Relaxed structures: YOCl

In YOCl, every Y atom was replaced by Lu or Bi. Each began in the structure of YOCl, and the atoms and the lattice relaxed within its symmetry.

LuOCl (P4/nmm), relaxed in PBE (VASP):
{"group": "P4/nmm", "origin": 2, "cell": {"a": 3.701, "c": 8.381}, "sites": [["Cl", "2c", 0.25, 0.25, 0.6873], ["Lu", "2c", 0.25, 0.25, 0.1333], ["O", "2a", 0.25, 0.75, 0]]}

BiOCl (P4/nmm), relaxed in PBE (VASP):
{"group": "P4/nmm", "origin": 2, "cell": {"a": 3.912, "c": 8.012}, "sites": [["Bi", "2c", 0.25, 0.25, 0.1597], ["Cl", "2c", 0.25, 0.25, 0.6674], ["O", "2a", 0.25, 0.75, 0]]}

BiOCl (P4/nmm), held on the lattice of YOCl, relaxed in PBE (VASP):
{"group": "P4/nmm", "origin": 2, "cell": {"a": 3.909, "c": 6.757}, "sites": [["Bi", "2c", 0.25, 0.25, 0.1826], ["Cl", "2c", 0.25, 0.25, 0.6381], ["O", "2a", 0.25, 0.75, 0]]}
